TaMoSe4 (Cm)

The starting structure is that of MoSe2 (R3m), with half of the Mo replaced by Ta in one ordered arrangement.

PBE+D3(BJ): plane-wave DFT (VASP), gave the structure

Computing times, on virtual CPUs of a shared server
Method | k-points | One run
PBE+D3(BJ) (VASP) | 11×11×6 | not given
MS2 (GPAW) | 11×11×6 | 8.6 min on 8 CPUs
One run is the wall time to compute the 6-atom cell from scratch, at fixed geometry with those k-points, plus any analysis of its bands, orbitals and charges, which differs between methods.

The density of states is a broadened average over interpolated bands, and can be 20% or more from the value at the Fermi level itself.

Formation energy (eV/atom): PBE+D3(BJ) gives −0.736
Volume per atom (Å³): PBE+D3(BJ) gives 20.25
Density of states at E_F (states/eV per atom): PBE+D3(BJ) gives 0.53

It has no band gap in PBE+D3(BJ), and the states at the Fermi level are mainly Mo d, Ta d and Se p.

The crystal is monoclinic (Cm). Its primitive cell in fractional coordinates:
a, b, c = 6.498, 6.498, 5.829 Å; α, β, γ = 98.46°, 98.46°, 29.97°
Se 0.6336 0.6336 0.2141
Se 0.3665 0.3665 0.1263
Se 0.1356 0.1356 0.7079
Se 0.8646 0.8646 0.6191
Mo 0.0003 0.0003 0.3343
Ta 0.5004 0.5004 0.832